Tetragonal KAcPH from first principles

This crystal was derived from LiAcPH (P4/nmm) by replacing Li by K.

How was it computed?
Structure relaxed by HSE06 in our DFT code. Also run on that structure: r2SCAN+SOC (our DFT code). Relaxed separately: r2SCAN (our DFT code).

Computing times, on virtual CPUs of a shared Intel Xeon server
Method | k-points | One run
HSE06 (our DFT code) | 8×8×4 | 3.4 min on 8 CPUs
r2SCAN (our DFT code) | 8×8×4 | 3.8 min on 1 CPU
r2SCAN+SOC (our DFT code) | 8×8×4 | 4 min on 2 CPUs
mBEEF (VASP) | 8×8×4 | not given
DD-r2SCANH (our DFT code) | 5×5×2 | 3.2 min on 2 CPUs
One run is the wall time to compute the 8-atom cell from scratch, at fixed geometry with those k-points, plus any analysis of its bands, orbitals and charges, which differs between methods. One run of DD-r2SCANH (our DFT code) leaves out the run for its permittivity.

The formation energy's elemental references include orthorhombic P.

Where are the atoms?
The crystal is tetragonal (P4/nmm). Its primitive cell in JSON:
{"lattice_angstrom": [[4.4301, 0.0, 0.0], [0.0, 4.4301, 0.0], [0.0, 0.0, 9.4029]], "species": ["H", "H", "K", "K", "P", "P", "Ac", "Ac"], "fractional": [[0.0, 0.0, 0.5], [0.5, 0.5, 0.5], [0.0, 0.0, 0.0], [0.5, 0.5, 0.0], [0.5, 0.0, 0.7453], [0.0, 0.5, 0.2547], [0.5, 0.0, 0.3751], [0.0, 0.5, 0.6249]]}

What is known of its stability?
At 0 K, PBEsol in our DFT code finds no imaginary vibration at the zone centre, though the machine-learned potential SevenNet-0 finds a vibration that is very soft or unstable.

What does the calculation predict?
Property | Method and value
Band gap (eV) | HSE06 gives 1.43, r2SCAN gives 1.07, r2SCAN+SOC gives 1.06
Formation energy (eV/atom) | HSE06 gives −0.747, r2SCAN gives −0.818
Volume per atom (Å³) | HSE06 gives 23.07, r2SCAN gives 23.25
Harmonic-mean electron mass (m_e) | r2SCAN gives 0.888
Harmonic-mean hole mass (m_e) | r2SCAN gives 0.79

In HSE06 the gap is indirect.